Relaxed structures: In2Ga3AlSb6

One point defect at a time was put into In2Ga3AlSb6: Al-on-In antisite (site 1 of 2); In vacancy (site 2 of 2). The perfect cell has 36 atoms. Its lattice was held, and the atoms relaxed.

In2Ga3AlSb6 (P3m1), relaxed in LDA (GPAW):
{"group": "P3m1", "cell": {"a": 4.374, "c": 21.423}, "sites": [["Al", "1a", 0, 0, 0.4976], ["Ga", "1a", 0, 0, 0.9975], ["Ga", "1b", "1/3", "2/3", 0.3358], ["Ga", "1b", "1/3", "2/3", 0.8367], ["In", "1c", "2/3", "1/3", 0.1655], ["In", "1c", "2/3", "1/3", 0.6662], ["Sb", "1a", 0, 0, 0.3743], ["Sb", "1a", 0, 0, 0.8752], ["Sb", "1b", "1/3", "2/3", 0.214], ["Sb", "1b", "1/3", "2/3", 0.7147], ["Sb", "1c", "2/3", "1/3", 0.036], ["Sb", "1c", "2/3", "1/3", 0.5366]]}

In2Ga3AlSb6 (P3m1), relaxed in PBE (CP2K):
{"group": "P3m1", "cell": {"a": 4.516, "c": 22.137}, "sites": [["Al", "1a", 0, 0, 0.5032], ["Ga", "1a", 0, 0, 0.0018], ["Ga", "1b", "1/3", "2/3", 0.1627], ["Ga", "1b", "1/3", "2/3", 0.6649], ["In", "1c", "2/3", "1/3", 0.3341], ["In", "1c", "2/3", "1/3", 0.8343], ["Sb", "1a", 0, 0, 0.124], ["Sb", "1a", 0, 0, 0.6256], ["Sb", "1b", "1/3", "2/3", 0.2851], ["Sb", "1b", "1/3", "2/3", 0.7862], ["Sb", "1c", "2/3", "1/3", 0.4644], ["Sb", "1c", "2/3", "1/3", 0.9636]]}

A neutral Al-on-In antisite (site 1 of 2) in In2Ga3AlSb6 (P3m1), 36-atom cell, relaxed in LDA (GPAW):
{"group": "P31m", "cell": {"a": 7.576, "c": 21.423}, "sites": [["Al", "1a", 0, 0, 0.1662], ["Al", "3c", 0, 0.666, 0.4965], ["Ga", "3c", 0, 0.3313, 0.3339], ["Ga", "3c", 0, 0.3338, 0.8375], ["Ga", "3c", 0, 0.6686, 0.9992], ["In", "1a", 0, 0, 0.6659], ["In", "2b", "1/3", "2/3", 0.1662], ["In", "2b", "1/3", "2/3", 0.6661], ["Sb", "1a", 0, 0, 0.0414], ["Sb", "1a", 0, 0, 0.5358], ["Sb", "2b", "1/3", "2/3", 0.0367], ["Sb", "2b", "1/3", "2/3", 0.5363], ["Sb", "3c", 0, 0.3209, 0.2116], ["Sb", "3c", 0, 0.3334, 0.7152], ["Sb", "3c", 0, 0.6651, 0.3729], ["Sb", "3c", 0, 0.6677, 0.8765]]}

A neutral Al-on-In antisite (site 1 of 2) in In2Ga3AlSb6 (P3m1), 36-atom cell, relaxed in PBE (CP2K):
{"group": "P31m", "cell": {"a": 7.822, "c": 22.137}, "sites": [["Al", "1a", 0, 0, 0.1666], ["Al", "3c", 0, 0.6659, 0.4963], ["Ga", "3c", 0, 0.3322, 0.3346], ["Ga", "3c", 0, 0.3335, 0.8373], ["Ga", "3c", 0, 0.6672, 0.9988], ["In", "1a", 0, 0, 0.6654], ["In", "2b", "1/3", "2/3", 0.1667], ["In", "2b", "1/3", "2/3", 0.6657], ["Sb", "1a", 0, 0, 0.042], ["Sb", "1a", 0, 0, 0.5348], ["Sb", "2b", "1/3", "2/3", 0.0369], ["Sb", "2b", "1/3", "2/3", 0.5354], ["Sb", "3c", 0, 0.319, 0.2119], ["Sb", "3c", 0, 0.3334, 0.7148], ["Sb", "3c", 0, 0.6657, 0.3738], ["Sb", "3c", 0, 0.6675, 0.8764]]}

A neutral In vacancy (site 2 of 2) in In2Ga3AlSb6 (P3m1), 36-atom cell, relaxed in LDA (GPAW):
{"group": "P31m", "cell": {"a": 7.576, "c": 21.423}, "sites": [["Al", "3c", 0, 0.677, 0.505], ["Ga", "3c", 0, 0.3303, 0.8281], ["Ga", "3c", 0, 0.3339, 0.3393], ["Ga", "3c", 0, 0.6649, 0.9932], ["In", "1a", 0, 0, 0.1641], ["In", "2b", "1/3", "2/3", 0.1647], ["In", "2b", "1/3", "2/3", 0.6724], ["Sb", "1a", 0, 0, 0.0329], ["Sb", "1a", 0, 0, 0.555], ["Sb", "2b", "1/3", "2/3", 0.0342], ["Sb", "2b", "1/3", "2/3", 0.5402], ["Sb", "3c", 0, 0.2701, 0.7059], ["Sb", "3c", 0, 0.3333, 0.2156], ["Sb", "3c", 0, 0.6653, 0.8698], ["Sb", "3c", 0, 0.6684, 0.3792]]}

A neutral In vacancy (site 2 of 2) in In2Ga3AlSb6 (P3m1), 36-atom cell, relaxed in PBE (CP2K):
{"group": "P31m", "cell": {"a": 7.822, "c": 22.137}, "sites": [["Al", "3c", 0, 0.6744, 0.5034], ["Ga", "3c", 0, 0.3325, 0.8291], ["Ga", "3c", 0, 0.3332, 0.3401], ["Ga", "3c", 0, 0.6659, 0.9933], ["In", "1a", 0, 0, 0.1647], ["In", "2b", "1/3", "2/3", 0.1652], ["In", "2b", "1/3", "2/3", 0.6712], ["Sb", "1a", 0, 0, 0.0334], ["Sb", "1a", 0, 0, 0.5489], ["Sb", "2b", "1/3", "2/3", 0.0343], ["Sb", "2b", "1/3", "2/3", 0.5388], ["Sb", "3c", 0, 0.2755, 0.7074], ["Sb", "3c", 0, 0.3333, 0.2162], ["Sb", "3c", 0, 0.6669, 0.8705], ["Sb", "3c", 0, 0.6679, 0.3792]]}
